Relaxed structures: Mg3ZnO4

In Mg3ZnO4, every O atom was replaced by S or Se. Each began in the structure of Mg3ZnO4, and the atoms and the lattice relaxed within its symmetry.

Mg3ZnO4 (C2/m), relaxed in PBEsol (VASP):
{"group": "C2/m", "cell": {"a": 9.904, "b": 2.991, "c": 5.174, "beta": 100.06}, "sites": [["Mg", "2a", 0, 0, 0], ["Mg", "4i", 0.2476, 0, 0.7485], ["O", "4i", 0.1259, 0.5, 0.8794], ["O", "4i", 0.1281, 0, 0.372], ["Zn", "2d", 0, 0.5, 0.5]]}

Mg3ZnS4 (C2/m), relaxed in PBEsol (VASP):
{"group": "C2/m", "cell": {"a": 12.05, "b": 3.636, "c": 6.3, "beta": 99.92}, "sites": [["Mg", "2a", 0, 0, 0], ["Mg", "4i", 0.2497, 0.5, 0.2507], ["S", "4i", 0.1215, 0, 0.3791], ["S", "4i", 0.1243, 0.5, 0.8714], ["Zn", "2d", 0, 0.5, 0.5]]}
